Relaxed structures: PuB2C

One point defect at a time was put into PuB2C: B vacancy; C-on-B antisite; Pu vacancy (15-fold site). The perfect cell has 24 atoms. In each cell the atoms and the lattice relaxed.

PuB2C (R-3m), spin-polarized, relaxed in PBEsol:
{"group": "R-3m", "cell": {"a": 6.528, "c": 10.612}, "sites": [["B", "18g", 0, 0.2724, 0.5], ["C", "9d", 0, 0.5, 0.5], ["Pu", "3a", 0, 0, 0], ["Pu", "6c", 0, 0, 0.3118]]}

A neutral B vacancy in PuB2C (R-3m), 24-atom cell, spin-polarized, relaxed in PBEsol (doubtful: the result may have an error that comes from the set-up or the analysis):
23
Lattice="3.253 5.6627 -0.0195 3.253 -5.6627 0.0195 0 -3.7502 -7.0317" pbc="T T T"
Pu 6.456 -3.722 -7.017
Pu 3.182 -1.881 -6.833
B 2.326 -4.108 -5.275
B 4.101 -4.101 -5.288
C 1.568 -2.826 -5.257
C 4.821 -2.799 -5.29
B 0.847 -1.524 -5.259
B 5.579 -1.518 -5.273
B 1.736 0.019 -5.284
C 3.219 0.019 -5.284
B 4.7 0.019 -5.284
Pu 3.182 1.918 -3.734
Pu 3.203 -1.903 -3.53
Pu 3.239 -5.603 -3.257
C 4.883 -0.939 -1.766
B 2.502 0.193 -1.824
B 4.197 0.394 -1.775
B 1.858 -3.769 -1.748
C 3.428 -3.769 -1.748
B 0.944 -2.269 -1.74
B 5.755 -2.069 -1.691
C 1.63 -0.936 -1.75
Pu 3.239 -1.935 -0.239

A neutral C-on-B antisite in PuB2C (R-3m), 24-atom cell, spin-polarized, relaxed in PBEsol (doubtful: the result may have an error that comes from the set-up or the analysis):
24
Lattice="3.232 5.6209 0.0042 3.232 -5.6209 -0.0042 0 -3.7528 -7.126" pbc="T T T"
Pu 6.441 -3.765 -7.112
Pu 3.237 -1.879 -6.899
B 2.339 -4.097 -5.35
C 1.605 -2.813 -5.356
B 4.098 -4.098 -5.347
C 4.837 -2.816 -5.333
B 0.866 -1.531 -5.342
B 5.571 -1.532 -5.339
B 1.741 -0.004 -5.342
C 3.219 -0.004 -5.342
B 4.696 -0.004 -5.342
Pu 3.237 1.871 -3.786
Pu 3.209 -1.864 -3.577
Pu 3.212 -5.635 -3.345
B 1.847 -3.749 -1.784
C 3.343 -3.749 -1.784
C 4.758 -3.749 -1.784
B 5.571 -2.278 -1.79
B 0.899 -2.221 -1.784
C 4.814 -0.986 -1.791
C 1.582 -0.891 -1.772
B 4.131 0.344 -1.779
B 2.339 0.402 -1.773
Pu 3.212 -1.863 -0.222

A neutral Pu vacancy (15-fold site) in PuB2C (R-3m), 24-atom cell, spin-polarized, relaxed in PBEsol:
{"group": "R3m", "cell": {"a": 6.498, "c": 21.018}, "sites": [["B", "18c", 0.0017, 0.2746, 0.7535], ["B", "18c", 0.0028, 0.2746, 0.2459], ["C", "9b", 0.007, 0.5035, 0.749], ["C", "9b", 0.167, 0.3341, 0.5852], ["Pu", "3a", 0, 0, 0.0041], ["Pu", "3a", 0, 0, 0.1589], ["Pu", "3a", 0, 0, 0.4923], ["Pu", "3a", 0, 0, 0.6565], ["Pu", "3a", 0, 0, 0.8455]]}
